Computed properties of YPtAs (P63mc)

This crystal was derived from YPdAs (P63mc) by replacing Pd by Pt.

Method
We optimised the atoms and lattice with plane-wave r2SCAN in our DFT code, keeping the symmetry. For comparison we relaxed it with the hybrid HSE06 (our DFT code), PBEsol (our DFT code) and the machine-learned potential MACE-MPA-0.

Computing times, on virtual CPUs of a shared AMD EPYC server
Method | k-points | One run
r2SCAN (our DFT code) | 10×10×5 | 36 s on 1 CPU
r2SCAN (GPAW) | 10×10×5 | not given
PBEsol (our DFT code) | 10×10×5 | 37 s on 1 CPU
TPSS (VASP) | 10×10×5 | not given
mBEEF (VASP) | 10×10×5 | not given
HSE06 (our DFT code) | 8×8×4 | 46 s on 4 CPUs
MACE-MPA-0 | n/a | under 1 s on 1 CPU
One run is the wall time to compute the 6-atom cell from scratch, at fixed geometry with those k-points, plus any analysis of its bands, orbitals and charges, which differs between methods.

HSE06 tends to make a metal's bands too wide and its moments too large, so a GGA is often nearer to measurement. The density of states is a broadened average over interpolated bands, and can be 20% or more from the value at the Fermi level itself.

Structure
The crystal is hexagonal (P63mc). Its primitive cell in fractional coordinates:
a, b, c = 4.267, 4.267, 7.706 Å; α, β, γ = 90°, 90°, 120°
As 0.3333 0.6667 0.7648
As 0.6667 0.3333 0.2648
Y 0 0 0.0008
Y 0 0 0.5008
Pt 0.3333 0.6667 0.234
Pt 0.6667 0.3333 0.734

Stability
At 0 K, r2SCAN finds no imaginary vibration at the zone centre.

Properties
Property | r2SCAN | HSE06 | PBEsol | MACE-MPA-0
Formation energy (eV/atom) | −1.382 | −1.454 | −1.244 | −1.212
Volume per atom (Å³) | 20.25 | 20.04 | 19.68 | 20.61
Bulk modulus (GPa) | n/a | 119 | 120 | 113
Density of states at E_F (states/eV per atom) | 0.30 | 0.17 | 0.32 | n/a
Shear modulus (GPa) | n/a | n/a | 46 | 38
Debye temperature from elasticity (K) | n/a | n/a | 264 | 242
Highest phonon at Γ (cm⁻¹) | 216 | 217 | 219 | 207

It has no band gap in r2SCAN. It has none in HSE06 either.